Computed properties of Zr2PtNiSn2 (R3m)

The starting structure is that of ZrNiSn (F-43m), with half of the Ni replaced by Pt in one ordered arrangement.

We optimised the atoms and lattice with plane-wave PBEsol in VASP, keeping the symmetry. For comparison we relaxed it with the machine-learned potential MACE-MPA-0.

Computing times, on virtual CPUs of a shared server
Method | k-points | One run
PBEsol (VASP) | 7×7×7 | 2.4 min on 1 CPU
mBJ (VASP) | 7×7×7 | 20 min on 1 CPU
MACE-MPA-0 | n/a | under 1 s on 1 CPU
One run is the wall time to compute the 6-atom cell from scratch, at fixed geometry with those k-points, plus any analysis of its bands, orbitals and charges, which differs between methods.

The properties listed below are for a state with no moment on Ni. Spin-orbit coupling is left out of the properties listed below, though the crystal holds Pt.

The crystal is trigonal (R3m). Its primitive cell in JSON:
{"lattice_angstrom": [[2.1964, -3.8042, 0.0], [-4.3927, 0.0, 0.0], [0.0, 2.5361, -7.171]], "species": ["Ni", "Zr", "Zr", "Sn", "Sn", "Pt"], "fractional": [[0.2492, 0.6246, 0.8738], [0.9949, 0.9975, 0.9924], [0.0061, 0.503, 0.5091], [0.492, 0.746, 0.238], [0.5069, 0.2535, 0.7604], [0.2509, 0.1254, 0.3763]]}

At 0 K, MACE-MPA-0 finds no imaginary vibration in a supercell of 24 atoms.

Property | PBEsol | MACE-MPA-0
Band gap (eV) | 0.69 | n/a
Formation energy (eV/atom) | −0.896 | −0.839
Volume per atom (Å³) | 19.97 | 20.60
Bulk modulus (GPa) | n/a | 134
Harmonic-mean electron mass (m_e) | 0.841 | n/a
Harmonic-mean hole mass (m_e) | 0.59 | n/a

In PBEsol the gap is indirect; the valence edge is mainly Zr d; the conduction edge is mainly Zr d, Pt d and Ni d.